Computed properties of Hf2PtS2Se4 (P3m1)

Hf2PtS2Se4 was modelled from Sn2PtS2Se4 (P3m1; itself made from SnSe2 by substitution) by replacing Sn by Hf.

The geometry is from rev-vdW-DF2 (VASP, 450 eV cutoff) under symmetry constraints. Single-point runs followed with the hybrid PBE0 (VASP), r2SCAN+rVV10 (VASP) and optB88-vdW (Quantum ESPRESSO).

Computing times, on virtual CPUs of a shared server
Method | k-points | One run
rev-vdW-DF2 (VASP) | 11×11×2 | not given
optB88-vdW (Quantum ESPRESSO) | 11×11×2 | 6.4 min on 4 CPUs
r2SCAN+rVV10 (VASP) | 11×11×2 | not given
PBE0 (VASP) | 6×6×1 | not given
One run is the wall time to compute the 9-atom cell from scratch, at fixed geometry with those k-points, plus any analysis of its bands, orbitals and charges, which differs between methods.

Spin-orbit coupling is left out of the properties listed below, though the crystal holds Pt. The formation energy's elemental references include the S8 molecule.

The crystal is trigonal, P3m1 (No. 156), with a = 3.683 Å, c = 17.420 Å. Its sites are S 1b (1/3, 2/3, 0.4276), 1b (1/3, 2/3, 0.7388); Se 1c (2/3, 1/3, 0.2537), 1b (1/3, 2/3, 0.0817), 1c (2/3, 1/3, 0.5943), 1c (2/3, 1/3, 0.8974); Hf 1a (0, 0, 0.9894), 1a (0, 0, 0.3469); Pt 1a (0, 0, 0.6703). Pt has 3 S at 2.44 and 3 Se at 2.51 Å.

Band gap (eV): rev-vdW-DF2 gives 0.18, PBE0 gives 1.46, r2SCAN+rVV10 gives 0.47, optB88-vdW gives 0.29
Formation energy (eV/atom): rev-vdW-DF2 gives −1.094
Volume per atom (Å³): rev-vdW-DF2 gives 22.73